Relaxed structures: Ba2Pt2Ga3Sn

In Ba2Pt2Ga3Sn, a fraction x of the Sn atoms was replaced by Pb. Every composition used one cell of 16 atoms with 2 of these sites, and the atoms and the lattice relaxed.

Ba2Pt2Ga3Sn (P1), relaxed in r2SCAN (VASP):
16
Lattice="6.2081 -2.144 -0.0092 -0.1061 4.2862 7.43 -0.1048 -4.2859 7.4299" pbc="T T T"
Pt 2.131 -0.001 3.534
Ba 4.862 -2.143 3.613
Sn 1.331 -2.144 5.045
Sn 1.33 2.142 5.045
Ga 3.292 -4.285 5.918
Ga 3.292 0.001 5.918
Pt 2.77 -2.143 7.358
Ba 6.071 -2.145 7.418
Pt 2.77 2.143 7.359
Ba 6.07 2.141 7.418
Ga 3.27 -4.286 8.711
Ga 3.269 0 8.711
Ga 1.472 -2.143 9.585
Ga 1.472 2.143 9.585
Ba 4.756 -2.142 11.043
Pt 2.026 -0.001 10.964

Ba2Pt2Ga3Sn (P1), relaxed in PBEsol (VASP):
16
Lattice="6.0738 -2.1315 0.0013 -0.0914 4.261 7.3759 -0.0894 -4.2594 7.3749" pbc="T T T"
Pt 2.086 -0.001 3.519
Ba 4.751 -2.13 3.584
Sn 1.267 -2.131 5.018
Sn 1.266 2.129 5.019
Ga 3.272 -4.259 5.869
Ga 3.271 0.001 5.87
Pt 2.724 -2.13 7.303
Pt 2.723 2.131 7.304
Ba 5.968 -2.131 7.382
Ba 5.967 2.129 7.383
Ga 3.254 -4.26 8.657
Ga 3.253 0 8.658
Ga 1.421 -2.13 9.516
Ga 1.42 2.131 9.517
Pt 1.995 0 10.894
Ba 4.661 -2.129 10.959

Ba4Pt4Ga6SnPb (P1), relaxed in PBEsol (VASP):
16
Lattice="6.0806 -2.136 0.0014 -0.0918 4.2685 7.4083 -0.0886 -4.2665 7.4072" pbc="T T T"
Pt 2.117 -0.023 3.511
Ba 4.746 -2.165 3.578
Sn 1.277 -2.132 5.035
Pb 1.124 2.13 5.077
Ga 3.252 -4.273 5.891
Ga 3.272 0.008 5.883
Pt 2.73 -2.134 7.325
Ba 5.991 -6.365 7.448
Pt 2.766 2.135 7.354
Ba 5.98 -2.175 7.455
Ga 3.285 -4.263 8.689
Ga 3.273 -0.006 8.672
Ga 1.425 2.137 9.543
Ga 1.468 -2.136 9.572
Pt 2.015 0.023 10.911
Ba 4.642 -2.102 11.017

Ba2Pt2Ga3Pb (P1), relaxed in r2SCAN (VASP):
16
Lattice="6.2509 -2.1504 -0.0192 -0.1213 4.2925 7.4854 -0.1157 -4.2936 7.4861" pbc="T T T"
Ba 6.239 -2.154 0.056
Pt 2.196 -0.002 3.495
Ba 4.841 -2.147 3.635
Pb 1.188 -2.148 5.107
Pb 1.185 2.145 5.107
Ga 3.27 -4.293 5.942
Ga 3.267 0 5.942
Pt 2.821 -2.148 7.418
Pt 2.818 2.145 7.418
Ba 6.121 -2.155 7.541
Ga 3.337 -4.295 8.739
Ga 3.334 -0.002 8.739
Ga 1.519 -2.15 9.648
Ga 1.517 2.143 9.648
Pt 2.078 -0.003 10.981
Ba 4.723 -2.148 11.12

Ba2Pt2Ga3Pb (P1), relaxed in PBEsol (VASP):
16
Lattice="6.089 -2.1387 0.0024 -0.091 4.2734 7.4425 -0.0881 -4.2731 7.4424" pbc="T T T"
Ba 0.005 -0.002 0.08
Pt 2.139 -0.001 3.497
Ba 4.726 -2.137 3.605
Pb 1.139 -2.137 5.094
Pb 1.138 2.136 5.094
Ga 3.254 -4.273 5.908
Ga 3.253 0.001 5.908
Pt 2.773 -2.137 7.38
Pt 2.772 2.136 7.38
Ba -0.085 -0.002 7.523
Ga 3.306 -4.274 8.706
Ga 3.305 -0.001 8.706
Ga 1.472 -2.137 9.602
Ga 1.47 2.136 9.602
Pt 2.05 -0.001 10.939
Ba 4.636 -2.136 11.048
